Relaxed structures from a DFT study of Bi on Si's site in GeSi (F-43m)

They can include metastable forms and reference structures, such as a clean host or a free molecule. Learned potentials proposed many of the starting structures, and made any amorphous part.

A periodic cell (BiGe27Si26, charge +1), relaxed in r2SCAN:
54
Lattice="-8.3202 0 8.3202 0 8.3202 8.3202 -8.3202 8.3202 0" pbc="T T T"
Ge -5.554 5.544 0.01
Ge -2.772 0.011 2.766
Ge -5.543 2.77 2.772
Ge -2.759 5.53 2.782
Ge -0.112 2.91 2.887
Ge -5.358 8.153 2.963
Si -4.159 4.157 4.157
Si -6.944 6.901 4.203
Si -9.727 9.71 4.184
Ge -5.55 0.011 5.54
Ge -2.77 2.777 5.547
Ge -0.004 5.532 5.537
Ge -11.093 5.561 5.545
Ge -2.768 8.302 5.548
Ge -5.534 5.53 5.557
Ge -8.313 8.333 5.552
Ge -5.546 11.095 5.565
Si -6.966 4.191 6.909
Si -4.161 6.937 6.938
Si -9.713 6.954 6.927
Si -12.456 9.709 6.907
Si -6.928 9.712 6.943
Si -9.701 12.479 6.936
Ge -0.175 8.166 8.138
Ge -5.434 2.91 8.198
Ge -2.78 5.531 8.311
Ge -8.323 5.569 8.315
Ge -11.09 8.333 8.325
Ge -5.544 8.317 8.32
Ge -8.32 11.09 8.32
Ge -2.79 11.096 8.32
Si -9.725 4.189 9.675
Si -12.436 6.9 9.697
Si -6.931 6.943 9.706
Bi -15.243 9.635 9.713
Si -9.697 9.71 9.709
Si -4.164 9.711 9.704
Si -12.457 12.51 9.733
Si -6.931 12.473 9.706
Si -9.742 15.221 9.714
Ge -5.541 5.566 11.095
Ge -8.317 8.316 11.092
Ge -11.075 11.095 11.09
Ge -8.308 13.864 11.082
Si -9.698 6.936 12.475
Si -12.436 9.748 12.522
Si -6.933 9.711 12.469
Si -15.221 12.51 12.502
Si -9.708 12.506 12.478
Si -12.473 15.274 12.482
Ge -8.318 11.097 13.843
Si -9.742 9.751 15.213
Si -15.239 15.223 15.214
Si -12.477 12.505 15.252

A periodic cell (BiGe27Si26, charge -1), relaxed in r2SCAN:
54
Lattice="-8.3202 0 8.3202 0 8.3202 8.3202 -8.3202 8.3202 0" pbc="T T T"
Ge -2.792 0.032 2.759
Ge -5.553 2.814 2.769
Ge -0.052 2.814 2.832
Ge -4.817 7.549 3.498
Si -4.183 4.251 4.138
Si -6.998 6.917 4.226
Si -9.754 9.761 4.166
Ge -5.561 0.032 5.529
Ge -8.335 2.806 5.545
Ge -2.808 2.833 5.513
Ge -8.37 8.352 5.539
Ge -5.596 5.529 5.6
Si -9.728 6.961 6.912
Si -4.18 6.978 6.915
Si -6.961 9.738 6.919
Si -12.478 9.763 6.887
Si -9.726 12.526 6.912
Si -6.963 4.155 6.971
Ge -11.095 2.803 8.308
Ge -5.492 2.823 8.264
Ge -13.867 5.571 8.295
Ge -8.34 5.558 8.303
Ge -2.793 5.587 8.305
Ge -0.04 8.298 8.283
Ge -11.101 8.354 8.269
Ge -5.567 8.352 8.31
Ge -8.336 11.137 8.302
Si -12.405 6.913 9.643
Si -9.665 4.148 9.682
Si -6.952 6.959 9.688
Si -9.719 9.739 9.678
Si -4.174 9.751 9.692
Si -12.477 12.521 9.679
Si -6.944 12.522 9.697
Si -9.734 15.277 9.689
Bi -14.899 9.414 10.06
Ge -11.036 5.523 11.048
Ge -5.568 5.557 11.074
Ge -8.329 8.352 11.074
Ge -11.113 11.115 11.073
Ge -8.347 13.89 11.091
Si -9.72 6.975 12.46
Si -12.458 9.748 12.498
Si -6.949 9.751 12.468
Si -15.279 12.517 12.485
Si -9.73 12.498 12.463
Si -12.502 15.28 12.459
Ge -8.33 5.587 13.849
Ge -13.883 11.113 13.847
Ge -11.114 13.886 13.847
Ge -11.05 8.372 13.907
Si -12.496 12.496 15.233
Si -15.27 15.278 15.23
Si -9.683 9.755 15.276

A periodic cell (BiGe27Si26, atomic moments summing to 0.3 μB), relaxed in r2SCAN:
54
Lattice="-8.3202 0 8.3202 0 8.3202 8.3202 -8.3202 8.3202 0" pbc="T T T"
Ge -2.779 2.782 0.01
Ge -5.543 5.541 0.014
Ge -5.533 2.78 2.786
Ge -8.308 5.541 2.775
Ge -11.085 8.334 2.78
Ge -0.116 2.901 2.907
Ge -5.331 8.123 2.991
Si -4.152 4.182 4.168
Si -6.947 6.909 4.212
Si -9.723 9.723 4.195
Ge -8.313 2.781 5.537
Ge -5.54 0.014 5.552
Ge -5.537 5.542 5.571
Ge -11.087 5.569 5.554
Ge -8.315 8.335 5.558
Ge -11.084 11.108 5.554
Ge -5.54 11.104 5.568
Si -6.958 4.194 6.924
Si -9.7 6.965 6.941
Si -4.159 6.955 6.945
Si -12.447 9.724 6.913
Si -6.928 9.723 6.947
Si -9.698 12.502 6.941
Ge -0.174 8.148 8.145
Ge -5.418 2.902 8.195
Ge -2.78 5.546 8.323
Ge -8.318 5.562 8.325
Ge -11.086 8.336 8.325
Ge -5.542 8.328 8.329
Ge -8.319 11.099 8.322
Si -9.711 4.192 9.688
Si -12.428 6.908 9.698
Si -6.926 6.948 9.714
Bi -15.228 9.628 9.73
Si -9.695 9.722 9.711
Si -4.158 9.72 9.717
Si -12.458 12.514 9.73
Si -6.927 12.479 9.714
Si -9.735 15.229 9.726
Ge -11.067 5.541 11.104
Ge -8.312 8.328 11.096
Ge -11.075 11.104 11.097
Ge -13.856 13.881 11.101
Si -9.692 6.955 12.482
Si -6.925 9.721 12.48
Si -12.435 9.758 12.525
Si -15.223 12.515 12.505
Si -9.701 12.509 12.486
Si -12.473 15.283 12.487
Ge -8.315 5.546 13.861
Ge -11.081 8.322 13.879
Si -9.725 9.758 15.234
Si -15.231 15.23 15.225
Si -12.472 12.509 15.262

A periodic cell (BiGe64Si63, charge -1), relaxed in r2SCAN:
128
Lattice="-11.0936 0 11.0936 0 11.0936 11.0936 -11.0936 11.0936 0" pbc="T T T"
Ge -2.771 2.766 0.005
Ge -5.537 5.539 0.006
Ge -5.542 2.77 2.78
Ge -8.31 5.544 2.785
Ge -2.757 5.529 2.776
Ge -13.86 11.089 2.778
Ge -0.084 2.843 2.857
Ge -7.695 10.44 3.4
Si -4.162 4.166 4.168
Si -6.94 6.967 4.155
Si -9.759 9.651 4.231
Si -12.513 12.499 4.186
Ge -5.56 5.559 5.535
Ge -2.779 8.322 5.542
Ge -8.327 13.867 5.547
Ge -8.314 2.769 5.553
Ge -11.089 5.538 5.557
Ge -13.859 8.312 5.552
Ge -8.351 8.278 5.592
Ge -16.632 11.087 5.556
Ge -11.125 11.094 5.551
Ge -13.883 13.87 5.568
Ge -11.093 16.65 5.565
Si -6.926 4.165 6.933
Si -4.163 6.935 6.931
Si -12.48 9.706 6.942
Si -6.937 9.71 6.917
Si -15.242 12.473 6.946
Si -9.712 12.472 6.934
Si -12.478 15.254 6.942
Si -9.716 6.9 6.976
Ge -11.088 2.766 8.324
Ge -13.863 5.54 8.325
Ge -8.319 5.529 8.336
Ge -2.773 5.547 8.321
Ge -16.636 8.312 8.33
Ge -11.095 8.308 8.329
Ge -5.552 8.322 8.315
Ge -19.41 11.089 8.328
Ge -13.853 11.079 8.334
Ge -8.316 11.084 8.32
Ge -2.754 11.086 8.341
Ge -16.621 13.868 8.307
Ge -11.09 13.861 8.324
Ge -5.538 13.861 8.329
Ge -8.308 16.624 8.329
Ge -11.087 19.396 8.317
Si -9.705 4.16 9.707
Si -12.478 6.934 9.71
Si -6.929 6.933 9.707
Si -15.244 9.706 9.708
Si -9.706 9.704 9.708
Si -4.157 9.698 9.711
Si -18.003 12.498 9.677
Si -12.473 12.477 9.714
Si -6.933 12.477 9.709
Si -9.703 15.248 9.714
Si -15.246 15.254 9.71
Si -12.477 18.021 9.712
Ge -8.238 2.842 11.015
Ge -0.059 11.022 11.036
Ge -11.092 5.541 11.095
Ge -13.859 8.309 11.094
Ge -8.317 8.316 11.095
Ge -16.636 11.093 11.065
Ge -11.088 11.086 11.099
Ge -5.543 11.087 11.094
Ge -13.864 13.861 11.098
Ge -8.315 13.86 11.101
Ge -16.624 16.649 11.095
Ge -11.088 16.636 11.1
Ge -13.872 19.395 11.101
Ge -8.316 19.401 11.086
Si -17.956 9.652 12.431
Si -12.482 4.162 12.482
Si -15.211 6.901 12.475
Si -9.704 6.931 12.483
Si -12.479 9.704 12.482
Si -6.926 9.7 12.485
Si -15.255 12.473 12.477
Si -9.7 12.473 12.488
Si -4.158 12.476 12.485
Si -12.474 15.248 12.485
Si -18.004 15.274 12.471
Si -6.93 15.253 12.486
Si -15.244 18.017 12.491
Si -9.701 18.023 12.488
Si -12.493 20.78 12.478
Bi -20.522 12.234 12.764
Ge -16.596 8.279 13.839
Ge -11.092 8.316 13.871
Ge -13.867 11.084 13.871
Ge -8.312 11.083 13.875
Ge -16.642 13.868 13.863
Ge -11.087 13.859 13.874
Ge -19.413 16.629 13.869
Ge -13.859 16.622 13.881
Ge -16.632 19.404 13.875
Ge -11.105 19.399 13.872
Si -12.48 6.934 15.26
Si -15.27 9.711 15.252
Si -9.702 9.7 15.262
Si -17.971 12.511 15.311
Si -12.479 12.476 15.255
Si -6.926 12.476 15.262
Si -15.254 15.242 15.256
Si -20.812 15.274 15.278
Si -9.701 15.252 15.259
Si -18.024 18.02 15.258
Si -12.477 18.016 15.259
Si -15.247 20.796 15.261
Ge -11.093 11.087 16.645
Ge -13.858 13.861 16.649
Ge -16.639 16.627 16.644
Ge -19.406 19.405 16.65
Ge -16.595 11.116 16.687
Si -12.477 9.698 18.032
Si -9.702 12.475 18.03
Si -18.027 15.241 18.028
Si -12.474 15.25 18.029
Si -20.791 18.019 18.038
Si -15.252 18.022 18.03
Si -18.02 20.797 18.035
Si -15.215 12.486 18.065
Si -12.473 12.48 20.808
Si -15.252 15.251 20.807
Si -18.024 18.017 20.806
Si -20.804 20.781 20.789

A periodic cell (BiGe64Si63, atomic moments summing to 0.3 μB), relaxed in r2SCAN:
128
Lattice="-11.0936 0 11.0936 0 11.0936 11.0936 -11.0936 11.0936 0" pbc="T T T"
Ge -5.544 5.545 0.001
Ge -5.547 2.774 2.777
Ge -8.316 5.541 2.778
Ge -2.785 5.561 2.775
Ge -5.527 8.294 2.779
Ge -0.168 2.921 2.944
Ge -8.148 10.913 2.945
Si -4.155 4.159 4.161
Si -6.929 6.928 4.164
Si -9.719 9.662 4.2
Si -12.523 12.465 4.206
Ge -8.316 2.774 5.546
Ge -11.093 5.545 5.548
Ge -5.545 5.537 5.549
Ge -13.868 8.319 5.547
Ge -2.77 8.313 5.545
Ge -8.315 8.294 5.566
Ge -11.094 11.086 5.556
Ge -5.529 11.086 5.564
Ge -13.883 13.859 5.565
Ge -8.323 13.86 5.557
Ge -11.092 16.653 5.561
Si -6.933 4.159 6.938
Si -9.71 6.932 6.937
Si -4.158 6.929 6.935
Si -12.483 9.704 6.938
Si -6.932 9.703 6.935
Si -15.254 12.478 6.933
Si -9.711 12.477 6.943
Si -12.48 15.252 6.928
Ge -13.866 5.544 8.321
Ge -8.319 5.561 8.307
Ge -16.639 8.319 8.319
Ge -11.092 8.316 8.321
Ge -5.548 8.313 8.323
Ge -13.866 11.091 8.32
Ge -8.317 11.088 8.323
Ge -2.791 11.087 8.302
Ge -16.622 13.859 8.302
Ge -11.097 13.868 8.322
Ge -5.544 13.863 8.319
Ge -13.865 16.629 8.321
Ge -8.319 16.639 8.319
Ge -11.096 19.387 8.302
Si -9.713 4.194 9.669
Si -12.481 6.937 9.706
Si -6.935 6.933 9.711
Si -15.248 9.704 9.704
Si -9.709 9.707 9.707
Si -4.161 9.703 9.706
Si -17.98 12.465 9.663
Si -12.483 12.482 9.705
Si -6.932 12.481 9.707
Si -15.258 15.252 9.706
Si -9.705 15.255 9.705
Si -12.482 18.023 9.705
Ge -8.147 2.922 10.926
Ge -0.164 10.919 10.928
Ge -11.091 5.549 11.096
Ge -5.532 5.56 11.094
Ge -13.865 8.315 11.095
Ge -8.319 8.32 11.093
Ge -16.631 11.086 11.093
Ge -11.095 11.094 11.091
Ge -5.548 11.088 11.092
Ge -13.866 13.868 11.09
Ge -8.319 13.864 11.093
Ge -2.781 13.86 11.098
Ge -11.098 16.633 11.09
Ge -13.884 19.387 11.09
Ge -8.32 19.397 11.096
Si -12.518 4.195 12.474
Si -15.25 6.932 12.479
Si -9.704 6.938 12.483
Si -17.985 9.662 12.469
Si -12.479 9.708 12.478
Si -6.933 9.707 12.482
Bi -20.796 12.47 12.483
Si -15.245 12.478 12.476
Si -9.707 12.481 12.48
Si -4.167 12.476 12.485
Si -17.984 15.289 12.487
Si -12.482 15.255 12.482
Si -6.932 15.254 12.479
Si -15.257 18.027 12.482
Si -9.707 18.013 12.479
Si -12.518 20.756 12.49
Ge -11.094 8.32 13.868
Ge -13.864 11.088 13.869
Ge -8.319 11.093 13.868
Ge -16.63 13.861 13.864
Ge -11.094 13.864 13.868
Ge -19.411 16.64 13.869
Ge -13.868 16.64 13.867
Ge -16.64 19.409 13.867
Ge -11.092 19.397 13.865
Ge -13.872 22.179 13.869
Si -12.476 6.933 15.251
Si -15.251 9.703 15.255
Si -9.704 9.707 15.254
Si -17.989 12.492 15.291
Si -12.48 12.481 15.255
Si -6.931 12.482 15.254
Si -20.793 15.287 15.294
Si -15.252 15.255 15.255
Si -9.708 15.254 15.255
Si -18.024 18.031 15.256
Si -12.482 18.026 15.256
Si -15.26 20.798 15.257
Ge -11.095 11.088 16.639
Ge -5.547 11.091 16.64
Ge -13.868 13.864 16.643
Ge -16.641 16.637 16.639
Ge -19.412 19.41 16.64
Si -12.48 9.703 18.026
Si -15.254 12.482 18.026
Si -9.701 12.476 18.019
Si -18.025 15.255 18.028
Si -12.481 15.254 18.026
Si -20.797 18.026 18.023
Si -15.254 18.028 18.026
Si -18.022 20.798 18.021
Ge -11.088 13.86 19.404
Ge -19.411 22.179 19.407
Si -12.516 12.491 20.764
Si -15.255 15.254 20.799
Si -18.023 18.026 20.799
Si -20.789 20.755 20.762

A periodic cell (BiGe64Si63, charge +1), relaxed in r2SCAN:
128
Lattice="-11.0936 0 11.0936 0 11.0936 11.0936 -11.0936 11.0936 0" pbc="T T T"
Ge -8.321 5.545 2.773
Ge -2.793 5.567 2.782
Ge -5.525 8.299 2.778
Ge -0.158 2.931 2.929
Ge -8.167 10.939 2.925
Si -4.168 4.16 4.159
Si -6.936 6.931 4.158
Si -9.72 9.665 4.203
Si -12.523 12.466 4.202
Ge -5.549 5.551 5.545
Ge -13.867 8.323 5.545
Ge -2.776 8.322 5.546
Ge -2.794 2.783 5.566
Ge -0.01 5.566 5.564
Ge -8.316 8.299 5.57
Ge -11.09 11.098 5.558
Ge -5.526 11.089 5.568
Ge -8.322 13.867 5.557
Si -6.934 4.16 6.925
Si -9.717 6.933 6.937
Si -4.162 6.936 6.931
Si -12.484 9.708 6.935
Si -6.936 9.708 6.938
Si -15.254 12.475 6.933
Si -9.705 12.482 6.942
Si -12.48 15.253 6.94
Ge -5.528 2.782 8.3
Ge -13.869 5.551 8.318
Ge -8.312 5.567 8.301
Ge -2.776 5.55 8.318
Ge -16.642 8.323 8.32
Ge -11.095 8.327 8.323
Ge -5.548 8.322 8.319
Ge -0.009 8.298 8.297
Ge -13.865 11.098 8.323
Ge -8.319 11.095 8.324
Ge -2.797 11.086 8.297
Ge -11.092 13.87 8.324
Ge -5.551 13.87 8.323
Ge -8.323 16.64 8.322
Si -9.723 4.203 9.664
Si -12.485 6.939 9.702
Si -6.935 6.941 9.707
Si -15.253 9.707 9.703
Si -9.708 9.712 9.708
Si -4.168 9.708 9.707
Si -17.986 12.465 9.663
Si -12.48 12.484 9.708
Si -6.935 12.484 9.709
Si -15.247 15.253 9.706
Si -9.707 15.255 9.71
Si -12.48 18.02 9.707
Ge -8.167 2.928 10.937
Ge -0.158 10.938 10.935
Ge -11.094 5.561 11.093
Ge -5.53 5.566 11.084
Ge -13.865 8.327 11.093
Ge -8.321 8.328 11.092
Ge -2.797 8.298 11.085
Ge -16.629 11.099 11.097
Ge -11.094 11.099 11.094
Ge -5.552 11.095 11.093
Ge -13.865 13.869 11.095
Ge -8.322 13.868 11.095
Ge -2.785 13.868 11.093
Ge -11.092 16.641 11.096
Ge -5.552 16.642 11.093
Ge -8.324 19.406 11.094
Si -12.522 4.204 12.464
Si -15.25 6.933 12.47
Si -9.708 6.945 12.478
Si -17.984 9.665 12.464
Si -12.48 9.712 12.479
Si -6.936 9.71 12.481
Bi -20.806 12.483 12.478
Si -15.246 12.482 12.483
Si -9.707 12.482 12.48
Si -4.169 12.483 12.477
Si -17.988 15.297 12.494
Si -12.477 15.254 12.48
Si -6.936 15.255 12.478
Si -15.258 18.026 12.487
Si -9.705 18.023 12.482
Si -12.526 20.759 12.492
Ge -8.323 5.562 13.864
Ge -11.095 8.328 13.866
Ge -5.549 8.326 13.866
Ge -13.864 11.095 13.869
Ge -8.322 11.097 13.866
Ge -2.787 11.098 13.863
Ge -16.633 13.867 13.866
Ge -11.092 13.868 13.865
Ge -5.552 13.87 13.865
Ge -13.866 16.64 13.864
Ge -11.092 19.407 13.863
Si -12.48 6.942 15.252
Si -15.25 9.708 15.251
Si -9.706 9.71 15.251
Si -17.986 12.493 15.295
Si -12.478 12.483 15.252
Si -6.936 12.484 15.25
Si -20.786 15.297 15.293
Si -15.252 15.259 15.255
Si -9.709 15.254 15.251
Si -18.025 18.033 15.255
Si -12.484 18.027 15.253
Si -15.256 20.801 15.256
Ge -8.321 8.326 16.637
Ge -11.094 11.095 16.635
Ge -5.551 11.099 16.636
Ge -13.865 13.87 16.636
Ge -8.322 13.87 16.636
Ge -16.642 16.643 16.639
Ge -11.094 16.642 16.635
Si -12.48 9.708 18.019
Si -15.254 12.492 18.027
Si -9.71 12.483 18.017
Si -18.025 15.259 18.029
Si -12.484 15.261 18.022
Si -20.794 18.027 18.023
Si -15.256 18.031 18.025
Si -18.024 20.8 18.023
Ge -8.324 11.098 19.399
Ge -11.095 13.868 19.401
Si -12.524 12.495 20.755
Si -15.257 15.261 20.797
Si -18.027 18.027 20.796
Si -20.788 20.759 20.754

A periodic cell (BiGe64Si63, charge -1), relaxed in r2SCAN:
128
Lattice="-11.0936 0 11.0936 0 11.0936 11.0936 -11.0936 11.0936 0" pbc="T T T"
Ge -5.539 5.538 0.009
Ge -8.314 8.303 0.012
Ge -5.538 2.765 2.789
Ge -8.309 5.532 2.788
Ge -2.778 5.55 2.788
Ge -11.085 8.3 2.787
Ge -5.515 8.287 2.791
Ge -13.865 11.081 2.786
Ge -0.153 2.926 2.945
Ge -8.132 10.904 2.976
Si -4.149 4.149 4.172
Si -6.923 6.918 4.172
Si -9.71 9.649 4.217
Si -12.507 12.457 4.209
Ge -8.31 2.765 5.556
Ge -11.086 5.536 5.556
Ge -5.537 5.535 5.558
Ge -13.856 8.309 5.561
Ge -8.308 8.286 5.579
Ge -2.762 8.309 5.558
Ge -16.632 11.084 5.556
Ge -11.083 11.084 5.569
Ge -5.517 11.081 5.577
Ge -13.872 13.86 5.577
Ge -8.312 13.857 5.57
Ge -11.087 16.645 5.574
Si -6.921 4.147 6.942
Si -9.703 6.916 6.945
Si -4.148 6.92 6.944
Si -12.469 9.692 6.949
Si -6.923 9.694 6.942
Si -15.242 12.461 6.943
Si -12.467 15.24 6.946
Si -9.694 12.466 6.954
Ge -11.087 2.765 8.322
Ge -13.857 5.536 8.331
Ge -8.306 5.552 8.312
Ge -16.629 8.311 8.332
Ge -11.082 8.309 8.332
Ge -5.537 8.309 8.331
Ge -19.406 11.085 8.325
Ge -13.856 11.083 8.334
Ge -8.306 11.078 8.336
Ge -2.782 11.079 8.312
Ge -16.608 13.861 8.313
Ge -11.083 13.856 8.336
Ge -5.536 13.856 8.334
Ge -13.855 16.627 8.332
Ge -8.31 16.627 8.333
Ge -11.088 19.381 8.311
Si -9.708 4.192 9.675
Si -12.473 6.926 9.714
Si -6.923 6.922 9.717
Si -15.242 9.695 9.719
Si -9.696 9.694 9.72
Si -4.15 9.694 9.718
Si -17.976 12.464 9.678
Si -12.468 12.467 9.721
Si -6.922 12.469 9.72
Si -15.239 15.242 9.72
Si -9.695 15.24 9.72
Si -12.469 18.012 9.719
Ge -8.149 2.939 10.938
Ge -0.166 10.916 10.94
Ge -11.084 5.548 11.102
Ge -13.856 8.312 11.106
Ge -8.308 8.309 11.105
Ge -16.625 11.087 11.109
Ge -11.082 11.082 11.106
Ge -5.538 11.08 11.104
Ge -13.855 13.857 11.107
Ge -8.309 13.856 11.107
Ge -2.775 13.855 11.104
Ge -16.612 16.648 11.102
Ge -11.085 16.627 11.105
Ge -13.877 19.381 11.102
Si -12.507 4.186 12.475
Si -15.24 6.918 12.484
Si -9.695 6.926 12.492
Si -17.973 9.649 12.485
Si -12.467 9.695 12.492
Si -6.922 9.693 12.493
Bi -20.783 12.461 12.485
Si -15.236 12.468 12.496
Si -9.695 12.468 12.493
Si -4.156 12.468 12.494
Si -12.469 15.242 12.494
Si -6.922 15.242 12.49
Si -17.976 15.284 12.5
Si -15.24 18.01 12.499
Si -9.697 18.008 12.493
Si -12.513 20.745 12.501
Ge -11.083 8.309 13.882
Ge -13.852 11.08 13.883
Ge -8.309 11.08 13.879
Ge -16.621 13.861 13.88
Ge -11.084 13.856 13.879
Ge -19.403 16.637 13.88
Ge -13.855 16.627 13.884
Ge -16.629 19.402 13.88
Si -12.47 6.922 15.264
Si -15.241 9.694 15.265
Si -9.694 9.694 15.266
Si -17.974 12.484 15.307
Si -12.468 12.47 15.265
Si -6.925 12.468 15.263
Si -15.238 15.244 15.271
Si -9.699 15.242 15.264
Si -20.779 15.279 15.303
Si -18.013 18.017 15.266
Si -12.473 18.012 15.268
Si -15.245 20.785 15.268
Ge -11.084 11.082 16.65
Ge -13.854 13.857 16.652
Ge -16.629 16.631 16.654
Ge -19.401 19.403 16.653
Si -12.469 9.695 18.035
Si -15.239 12.475 18.038
Si -9.697 12.47 18.032
Si -18.011 15.242 18.041
Si -12.473 15.247 18.032
Si -20.782 18.013 18.036
Si -15.242 18.016 18.039
Si -18.014 20.789 18.037
Si -12.512 12.479 20.77
Si -15.246 15.245 20.809
Si -18.016 18.016 20.808
Si -20.785 20.748 20.769

A periodic cell (BiGe27Si26, charge +1), relaxed in HSE06:
54
Lattice="-8.3202 0 8.3202 0 8.3202 8.3202 -8.3202 8.3202 0" pbc="T T T"
Ge -5.554 5.546 0.008
Ge -2.774 0.01 2.765
Ge -5.543 2.771 2.773
Ge -8.309 5.546 2.762
Ge -2.759 5.53 2.78
Ge -0.109 2.9 2.884
Ge -5.373 8.166 2.946
Si -4.158 4.157 4.159
Si -6.94 6.904 4.197
Si -9.725 9.706 4.182
Ge -5.55 0.01 5.539
Ge -11.092 5.56 5.545
Ge -2.768 8.304 5.548
Ge -11.09 11.09 5.546
Ge -8.322 13.852 5.539
Ge -5.538 5.532 5.556
Ge -8.311 8.33 5.552
Ge -5.546 11.095 5.562
Si -6.96 4.187 6.912
Si -4.161 6.936 6.938
Si -9.709 6.953 6.931
Si -12.457 9.707 6.909
Si -6.929 9.713 6.942
Si -9.704 12.477 6.934
Ge -5.437 2.899 8.204
Ge -0.16 8.177 8.154
Ge -8.32 5.564 8.318
Ge -11.089 8.331 8.327
Ge -5.544 8.318 8.32
Ge -8.317 11.092 8.32
Ge -2.786 11.096 8.32
Ge -11.098 13.852 8.315
Si -9.722 4.186 9.68
Si -12.44 6.902 9.7
Si -6.931 6.945 9.705
Bi -15.244 9.654 9.713
Si -9.697 9.714 9.707
Si -4.164 9.714 9.704
Si -12.46 12.507 9.727
Si -6.93 12.477 9.707
Si -9.74 15.227 9.712
Ge -5.543 5.562 11.092
Ge -8.318 8.319 11.092
Ge -11.079 11.094 11.09
Si -9.698 6.936 12.476
Si -12.442 9.742 12.517
Si -6.934 9.714 12.47
Si -15.226 12.508 12.499
Si -9.707 12.502 12.477
Si -12.476 15.272 12.479
Ge -8.318 11.096 13.848
Si -9.737 9.744 15.219
Si -15.242 15.227 15.215
Si -12.478 12.503 15.252

A periodic cell (BiGe27Si26, net moment 1 μB), relaxed in HSE06:
54
Lattice="-8.3202 0 8.3202 0 8.3202 8.3202 -8.3202 8.3202 0" pbc="T T T"
Ge -5.542 5.545 0.011
Ge -5.532 2.781 2.787
Ge -8.311 5.545 2.777
Ge -11.086 8.334 2.783
Ge -0.118 2.894 2.91
Ge -5.35 8.134 2.97
Si -4.151 4.182 4.17
Si -6.943 6.913 4.205
Si -9.722 9.723 4.193
Ge -8.314 2.783 5.546
Ge -5.537 0.014 5.551
Ge -5.54 5.545 5.567
Ge -11.085 5.567 5.555
Ge -8.315 8.332 5.556
Ge -11.086 11.102 5.553
Ge -5.54 11.103 5.562
Si -6.948 4.19 6.926
Si -9.697 6.962 6.943
Si -4.157 6.951 6.944
Si -12.449 9.723 6.914
Si -6.929 9.721 6.944
Si -9.7 12.499 6.937
Ge -5.414 2.896 8.196
Ge -0.156 8.159 8.164
Ge -11.091 2.783 8.329
Ge -8.316 5.554 8.326
Ge -11.087 8.334 8.325
Ge -5.539 8.329 8.328
Ge -8.317 11.102 8.323
Ge -11.096 13.867 8.327
Si -9.71 4.19 9.698
Si -12.434 6.912 9.7
Si -6.928 6.948 9.712
Bi -15.229 9.649 9.73
Si -9.697 9.722 9.71
Si -4.154 9.723 9.715
Si -12.459 12.512 9.725
Si -6.925 12.484 9.715
Si -9.733 15.236 9.725
Ge -11.072 5.544 11.101
Ge -8.313 8.329 11.1
Ge -11.081 11.103 11.097
Ge -13.858 13.877 11.1
Si -9.694 6.951 12.484
Si -12.444 9.747 12.516
Si -6.926 9.723 12.485
Si -15.23 12.511 12.503
Si -9.701 12.504 12.485
Si -12.474 15.279 12.485
Ge -11.082 8.325 13.878
Ge -16.631 13.867 13.864
Si -9.72 9.746 15.239
Si -15.234 15.237 15.227
Si -12.473 12.504 15.262

A periodic cell (BiGe27Si26, charge -1), relaxed in HSE06:
54
Lattice="-8.3202 0 8.3202 0 8.3202 8.3202 -8.3202 8.3202 0" pbc="T T T"
Ge -2.784 0.03 2.761
Ge -5.549 2.812 2.771
Ge -0.045 2.813 2.816
Ge -4.836 7.566 3.481
Si -4.184 4.256 4.137
Si -7 6.921 4.228
Si -9.749 9.768 4.162
Ge -5.56 0.031 5.537
Ge -8.331 2.801 5.542
Ge -2.808 2.836 5.512
Ge -8.374 8.354 5.539
Ge -5.601 5.532 5.596
Si -9.726 6.963 6.913
Si -4.179 6.978 6.906
Si -6.96 9.734 6.92
Si -12.481 9.771 6.891
Si -9.725 12.526 6.914
Si -6.968 4.157 6.969
Ge -11.097 2.799 8.312
Ge -5.508 2.82 8.271
Ge -13.865 5.567 8.301
Ge -8.336 5.561 8.306
Ge -2.794 5.587 8.305
Ge -5.562 8.346 8.309
Ge -0.03 8.307 8.291
Ge -11.101 8.355 8.265
Ge -8.336 11.132 8.303
Si -12.405 6.919 9.641
Si -9.667 4.152 9.679
Si -6.948 6.959 9.693
Si -9.719 9.735 9.68
Si -4.174 9.745 9.695
Si -12.48 12.517 9.677
Si -6.943 12.517 9.697
Si -9.726 15.277 9.688
Bi -14.902 9.412 10.056
Ge -11.041 5.528 11.043
Ge -5.562 5.556 11.077
Ge -8.33 8.346 11.078
Ge -11.113 11.111 11.072
Ge -8.342 13.886 11.093
Si -9.73 6.976 12.463
Si -12.458 9.747 12.498
Si -6.946 9.746 12.466
Si -15.278 12.514 12.481
Si -9.73 12.497 12.462
Si -12.498 15.284 12.463
Ge -8.331 5.586 13.847
Ge -13.885 11.108 13.846
Ge -11.112 13.883 13.85
Ge -11.052 8.38 13.907
Si -12.498 12.495 15.233
Si -15.271 15.277 15.237
Si -9.68 9.757 15.279

A periodic cell (BiGe27Si26, charge +1), relaxed in DD-RSH-CAM:
54
Lattice="-8.3202 0 8.3202 0 8.3202 8.3202 -8.3202 8.3202 0" pbc="T T T"
Ge -5.554 5.544 0.01
Ge -2.772 0.011 2.766
Ge -5.543 2.77 2.772
Ge -2.759 5.53 2.782
Ge -0.112 2.91 2.887
Ge -5.358 8.153 2.963
Si -4.159 4.157 4.157
Si -6.944 6.901 4.203
Si -9.727 9.71 4.184
Ge -5.55 0.011 5.54
Ge -2.77 2.777 5.547
Ge -0.004 5.532 5.537
Ge -11.093 5.561 5.545
Ge -2.768 8.302 5.548
Ge -5.534 5.53 5.557
Ge -8.313 8.333 5.552
Ge -5.546 11.095 5.565
Si -6.966 4.191 6.909
Si -4.161 6.937 6.938
Si -9.713 6.954 6.927
Si -12.456 9.709 6.907
Si -6.928 9.712 6.943
Si -9.701 12.479 6.936
Ge -0.175 8.166 8.138
Ge -5.434 2.91 8.198
Ge -2.78 5.531 8.311
Ge -8.323 5.569 8.315
Ge -11.09 8.333 8.325
Ge -5.544 8.317 8.32
Ge -8.32 11.09 8.32
Ge -2.79 11.096 8.32
Si -9.725 4.189 9.675
Si -12.436 6.9 9.697
Si -6.931 6.943 9.706
Bi -15.243 9.635 9.713
Si -9.697 9.71 9.709
Si -4.164 9.711 9.704
Si -12.457 12.51 9.733
Si -6.931 12.473 9.706
Si -9.742 15.221 9.714
Ge -5.541 5.566 11.095
Ge -8.317 8.316 11.092
Ge -11.075 11.095 11.09
Ge -8.308 13.864 11.082
Si -9.698 6.936 12.475
Si -12.436 9.748 12.522
Si -6.933 9.711 12.469
Si -15.221 12.51 12.502
Si -9.708 12.506 12.478
Si -12.473 15.274 12.482
Ge -8.318 11.097 13.843
Si -9.742 9.751 15.213
Si -15.239 15.223 15.214
Si -12.477 12.505 15.252
